CsNaMgI4 (I4mm)

CsNaMgI4 was built from KNaMgCl4 (I4mm; itself made from K2MgCl4 by substitution) by replacing K by Cs, then replacing Cl by I.

GPAW relaxed the cell in PBEsol, with GPAW's PBE PAW data sets, plane waves to 600 eV, Gaussian smearing of 0.02 eV. That geometry also served for the hybrid HSE06 (VASP) and MS2 (GPAW).

Computing times, on virtual CPUs of a shared server
Method | k-points | One run
PBEsol (GPAW) | 5×5×5 | 4.2 min on 4 CPUs
MS2 (GPAW) | 5×5×5 | 28 min on 2 CPUs
HSE06 (VASP) | 3×3×3 | not given
One run is the wall time to compute the 7-atom cell from scratch, at fixed geometry with those k-points, plus any analysis of its bands, orbitals and charges, which differs between methods.

A machine-learned potential finds that this structure, once disturbed, distorts and gains at least 37 meV per atom. The HSE06 k-mesh misses a band edge, which was reached by a step of 0.23 eV along the PBEsol bands. Spin-orbit coupling is left out of the properties listed below, though the crystal holds I. The formation energy's elemental references include the I2 molecule.

The crystal is tetragonal (I4mm). Its primitive cell in POSCAR format:
CsNaMgI4
1.0
-5.7568 0 0
0 5.7568 0
2.8784 -2.8784 -8.7252
Na Mg I Cs
1 1 4 1
Direct
0.3682 0.3682 0.7364
0.0049 0.0049 0.0097
0.1696 0.1696 0.3392
0.8403 0.8403 0.6806
0.99 0.49 0.98
0.49 0.99 0.98
0.637 0.637 0.274

Na has 5 I at 3.47 to 3.58 Å; Mg has 6 I at 2.87 to 2.89 Å.

Property | Method and value
Band gap (eV) | PBEsol gives 2.52, HSE06 gives 3.47, MS2 gives 3.01
Formation energy (eV/atom) | PBEsol gives −1.367
Volume per atom (Å³) | PBEsol gives 41.31

In PBEsol the gap is indirect; the valence edge is mainly I p. The machine-learned potential SevenNet-0 has no result, as it relaxes the crystal to another structure.